Relaxed structures: SiGe11

In SiGe11, one Si atom in 4 was replaced by In or Sb. All runs used one cell of 48 atoms, in which the atoms and the lattice relaxed.

In substituting for Si in SiGe11 (P3m1), 1 in 4, spin-polarized, relaxed in PBE (GPAW):
{"group": "P3m1", "cell": {"a": 8.122, "c": 20.108}, "sites": [["Ge", "1a", 0, 0, 0.016], ["Ge", "1a", 0, 0, 0.3515], ["Ge", "1a", 0, 0, 0.4768], ["Ge", "1a", 0, 0, 0.6888], ["Ge", "1a", 0, 0, 0.8138], ["Ge", "1b", "1/3", "2/3", 0.1851], ["Ge", "1b", "1/3", "2/3", 0.3109], ["Ge", "1b", "1/3", "2/3", 0.5215], ["Ge", "1b", "1/3", "2/3", 0.6458], ["Ge", "1b", "1/3", "2/3", 0.8559], ["Ge", "1b", "1/3", "2/3", 0.9816], ["Ge", "3d", 0.0002, 0.5001, 0.6873], ["Ge", "3d", 0.0007, 0.5003, 0.4794], ["Ge", "3d", 0.0012, 0.5006, 0.8119], ["Ge", "3d", 0.0015, 0.5008, 0.3551], ["Ge", "3d", 0.3321, 0.1661, 0.5208], ["Ge", "3d", 0.3323, 0.1662, 0.6457], ["Ge", "3d", 0.3352, 0.1676, 0.9783], ["Ge", "3d", 0.3364, 0.1682, 0.854], ["Ge", "3d", 0.3385, 0.1693, 0.3119], ["Ge", "3d", 0.3482, 0.1741, 0.1882], ["Ge", "3d", 0.5007, 0.0015, 0.0236], ["In", "1a", 0, 0, 0.1448], ["Si", "3d", 0.5016, 0.0032, 0.1464]]}

Sb substituting for Si in SiGe11 (P3m1), 1 in 4, relaxed in PBE (GPAW):
{"group": "P3m1", "cell": {"a": 8.166, "c": 20.012}, "sites": [["Ge", "1a", 0, 0, 0.0119], ["Ge", "1a", 0, 0, 0.3519], ["Ge", "1a", 0, 0, 0.4783], ["Ge", "1a", 0, 0, 0.6882], ["Ge", "1a", 0, 0, 0.814], ["Ge", "1b", "1/3", "2/3", 0.1864], ["Ge", "1b", "1/3", "2/3", 0.3123], ["Ge", "1b", "1/3", "2/3", 0.5212], ["Ge", "1b", "1/3", "2/3", 0.6466], ["Ge", "1b", "1/3", "2/3", 0.8539], ["Ge", "1b", "1/3", "2/3", 0.9797], ["Ge", "3d", 0.0002, 0.5001, 0.8124], ["Ge", "3d", 0.0004, 0.5002, 0.4802], ["Ge", "3d", 0.001, 0.5005, 0.0223], ["Ge", "3d", 0.0018, 0.5009, 0.3549], ["Ge", "3d", 0.3324, 0.1662, 0.6461], ["Ge", "3d", 0.3324, 0.1662, 0.5204], ["Ge", "3d", 0.335, 0.1675, 0.8534], ["Ge", "3d", 0.3369, 0.1684, 0.314], ["Ge", "3d", 0.3388, 0.1694, 0.9788], ["Ge", "3d", 0.3598, 0.1799, 0.189], ["Ge", "3d", 0.5002, 0.0004, 0.6869], ["Sb", "1a", 0, 0, 0.1459], ["Si", "3d", 0.0021, 0.5011, 0.1448]]}
